Relaxed structures: BaSrCaPbSe4

The Ba and Sr atoms of BaSrCaPbSe4 were arranged in different patterns on the sites that they share. All patterns used one cell of 24 atoms with 6 of these sites, and the atoms and the lattice relaxed.

BaSrCaPbSe4 (P-1), P2/m order, relaxed in HSE06 (VASP):
{"group": "P-1", "cell": {"a": 4.432, "b": 7.669, "c": 7.694, "alpha": 70.56, "beta": 89.96, "gamma": 89.94}, "sites": [["Ba", "1a", 0, 0, 0], ["Ca", "1e", 0.5, 0.5, 0], ["Pb", "1g", 0, 0.5, 0.5], ["Se", "2i", 0.0001, 0.2629, 0.2466], ["Se", "2i", 0.5, 0.7363, 0.2546], ["Sr", "1f", 0.5, 0, 0.5]]}

BaSrCaPbSe4 (P-1), P2/m order, relaxed in PBEsol (VASP) (doubtful: it relaxed to a cell whose proportions differ from the given one's by over 8%):
{"group": "P-1", "cell": {"a": 4.386, "b": 7.58, "c": 7.615, "alpha": 70.54, "beta": 89.99, "gamma": 89.99}, "sites": [["Ba", "1a", 0, 0, 0], ["Ca", "1e", 0.5, 0.5, 0], ["Pb", "1g", 0, 0.5, 0.5], ["Se", "2i", 0, 0.7368, 0.754], ["Se", "2i", 0.5, 0.7364, 0.2539], ["Sr", "1f", 0.5, 0, 0.5]]}

BaSrCaPbSe4 (started in P-1), P2/m order, relaxed in r2SCAN (VASP):
{"group": "P2/m", "cell": {"a": 7.678, "b": 4.442, "c": 7.705, "beta": 109.47}, "sites": [["Ba", "1a", 0, 0, 0], ["Ca", "1e", 0.5, 0.5, 0], ["Pb", "1g", 0.5, 0, 0.5], ["Se", "2m", 0.2631, 0, 0.7536], ["Se", "2n", 0.264, 0.5, 0.2544], ["Sr", "1f", 0, 0.5, 0.5]]}

BaSrCaPbSe4 (P-1), P-1 order, relaxed in PBEsol (VASP) (doubtful: it relaxed to a cell whose proportions differ from the given one's by over 8%):
{"group": "P-1", "cell": {"a": 8.733, "b": 8.768, "c": 11.553, "alpha": 68.02, "beta": 79.33, "gamma": 60.33}, "sites": [["Ba", "1a", 0, 0, 0], ["Ba", "2i", 0.169, 0.4966, 0.3352], ["Ca", "1d", 0.5, 0, 0], ["Ca", "2i", 0.1665, 0.0021, 0.3326], ["Pb", "1c", 0, 0.5, 0], ["Pb", "2i", 0.3342, 0.5006, 0.6649], ["Se", "2i", 0.0023, 0.2282, 0.5025], ["Se", "2i", 0.1655, 0.7469, 0.8277], ["Se", "2i", 0.1821, 0.2472, 0.8349], ["Se", "2i", 0.3357, 0.2389, 0.1618], ["Se", "2i", 0.3444, 0.7566, 0.1672], ["Se", "2i", 0.4858, 0.7644, 0.4918], ["Sr", "1e", 0.5, 0.5, 0], ["Sr", "2i", 0.3355, 0.9973, 0.6674]]}

BaSrCaPbSe4 (P-1), P-1 order, relaxed in r2SCAN (VASP):
{"group": "P-1", "cell": {"a": 8.846, "b": 8.877, "c": 11.7, "alpha": 68.0, "beta": 79.32, "gamma": 60.31}, "sites": [["Ba", "1a", 0, 0, 0], ["Ba", "2i", 0.169, 0.4965, 0.3354], ["Ca", "1d", 0.5, 0, 0], ["Ca", "2i", 0.1665, 0.0019, 0.3333], ["Pb", "1c", 0, 0.5, 0], ["Pb", "2i", 0.3348, 0.4995, 0.666], ["Se", "2i", 0.0026, 0.2279, 0.5028], ["Se", "2i", 0.1659, 0.7465, 0.8276], ["Se", "2i", 0.1826, 0.247, 0.8348], ["Se", "2i", 0.3359, 0.239, 0.1616], ["Se", "2i", 0.3447, 0.7564, 0.1672], ["Se", "2i", 0.4858, 0.7648, 0.4918], ["Sr", "1e", 0.5, 0.5, 0], ["Sr", "2i", 0.3357, 0.9972, 0.6673]]}

BaSrCaPbSe4 (P1), relaxed in PBEsol (VASP) (doubtful: it relaxed to a cell whose proportions differ from the given one's by over 8%):
24
Lattice="7.568 -4.3826 -0.0002 -5.0335 0.0008 -7.1792 7.5662 8.7619 -0.0002" pbc="T T T"
Ca 6.28 2.146 -7.166
Ba 2.545 4.37 -7.17
Ba 10.09 4.384 -7.174
Se -0.045 0.058 -5.498
Se 3.917 -2.134 -5.444
Se 7.5 0.004 -5.405
Se 3.833 2.125 -5.384
Se 7.434 4.317 -5.436
Se 3.907 6.578 -5.336
Pb 5.062 -4.358 -3.596
Ba 1.272 -2.178 -3.61
Pb 5.058 0.005 -3.59
Sr 1.258 2.202 -3.586
Sr 8.836 2.166 -3.572
Pb 5.033 4.347 -3.582
Se 6.244 -2.142 -1.777
Se 6.262 2.151 -1.796
Se 6.141 6.558 -1.802
Se 2.636 0.047 -1.725
Se 10.116 -0.008 -1.737
Se 10.228 4.342 -1.739
Ca 3.806 -2.168 -0.002
Sr 7.568 0.006 -0.015
Ca 3.799 2.215 -0.015

BaSrCaPbSe4 (P1), relaxed in r2SCAN (VASP):
24
Lattice="7.6662 -4.438 0.0005 -5.0994 0.0008 -7.2647 7.665 8.8739 -0.0001" pbc="T T T"
Ca 6.36 2.173 -7.25
Ba 2.577 4.426 -7.254
Ba 10.221 4.442 -7.258
Se -0.042 0.061 -5.565
Se 3.969 -2.158 -5.508
Se 7.597 0.005 -5.466
Se 7.528 4.371 -5.497
Se 3.882 2.15 -5.447
Se 3.959 6.664 -5.395
Ba 1.289 -2.204 -3.654
Pb 5.122 -4.419 -3.633
Pb 5.125 0.007 -3.634
Sr 1.275 2.23 -3.629
Sr 8.949 2.191 -3.612
Pb 5.101 4.405 -3.625
Se 6.325 -2.166 -1.798
Se 10.245 -0.008 -1.757
Se 6.344 2.178 -1.819
Se 10.362 4.397 -1.761
Se 6.217 6.641 -1.825
Se 2.671 0.049 -1.747
Ca 3.858 -2.192 -0.002
Sr 7.667 0.006 -0.015
Ca 3.847 2.241 -0.014
